Relaxed structures: Be2SnSiAs4

In Be2SnSiAs4, a fraction x of the Be atoms was replaced by Zn. Every composition used one cell of 8 atoms with 2 of these sites, and the atoms and the lattice relaxed.

Be2SnSiAs4 (I-4), relaxed in LDA (GPAW):
{"group": "I-4", "cell": {"a": 5.407, "c": 10.853}, "sites": [["As", "8g", 0.2124, 0.7696, 0.8679], ["Be", "2a", 0, 0, 0], ["Be", "2d", 0, 0.5, 0.75], ["Si", "2c", 0, 0.5, 0.25], ["Sn", "2b", 0, 0, 0.5]]}

Be2SnSiAs4 (I-4), relaxed in r2SCAN-L (VASP):
{"group": "I-4", "cell": {"a": 5.482, "c": 10.991}, "sites": [["As", "8g", 0.2153, 0.2297, 0.8678], ["Be", "2a", 0, 0, 0], ["Be", "2d", 0, 0.5, 0.75], ["Si", "2c", 0, 0.5, 0.25], ["Sn", "2b", 0, 0, 0.5]]}

BeZnSnSiAs4 (I-4), relaxed in PBEsol (our DFT code):
{"group": "I-4", "cell": {"a": 5.559, "c": 11.238}, "sites": [["As", "8g", 0.2282, 0.2433, 0.862], ["Be", "2d", 0, 0.5, 0.75], ["Si", "2c", 0, 0.5, 0.25], ["Sn", "2b", 0, 0, 0.5], ["Zn", "2a", 0, 0, 0]]}

BeZnSnSiAs4 (I-4), relaxed in LDA (GPAW):
{"group": "I-4", "cell": {"a": 5.513, "c": 11.134}, "sites": [["As", "8g", 0.2271, 0.7565, 0.8625], ["Be", "2d", 0, 0.5, 0.75], ["Si", "2c", 0, 0.5, 0.25], ["Sn", "2b", 0, 0, 0.5], ["Zn", "2a", 0, 0, 0]]}

BeZnSnSiAs4 (I-4), relaxed in r2SCAN-L (VASP):
{"group": "I-4", "cell": {"a": 5.588, "c": 11.316}, "sites": [["As", "8g", 0.2305, 0.2432, 0.862], ["Be", "2d", 0, 0.5, 0.75], ["Si", "2c", 0, 0.5, 0.25], ["Sn", "2b", 0, 0, 0.5], ["Zn", "2a", 0, 0, 0]]}

Zn2SnSiAs4 (I-4), relaxed in HSE06 (our DFT code):
{"group": "I-4", "cell": {"a": 5.755, "c": 11.371}, "sites": [["As", "8g", 0.2301, 0.7516, 0.1327], ["Si", "2c", 0, 0.5, 0.25], ["Sn", "2b", 0, 0, 0.5], ["Zn", "2a", 0, 0, 0], ["Zn", "2d", 0, 0.5, 0.75]]}

Zn2SnSiAs4 (I-4), relaxed in LDA (GPAW):
{"group": "I-4", "cell": {"a": 5.651, "c": 11.23}, "sites": [["As", "8g", 0.2306, 0.2409, 0.1326], ["Si", "2c", 0, 0.5, 0.25], ["Sn", "2b", 0, 0, 0.5], ["Zn", "2a", 0, 0, 0], ["Zn", "2d", 0, 0.5, 0.75]]}

Zn2SnSiAs4 (I-4), relaxed in r2SCAN-L (VASP):
{"group": "I-4", "cell": {"a": 5.747, "c": 11.393}, "sites": [["As", "8g", 0.2294, 0.7546, 0.1329], ["Si", "2c", 0, 0.5, 0.25], ["Sn", "2b", 0, 0, 0.5], ["Zn", "2a", 0, 0, 0], ["Zn", "2d", 0, 0.5, 0.75]]}
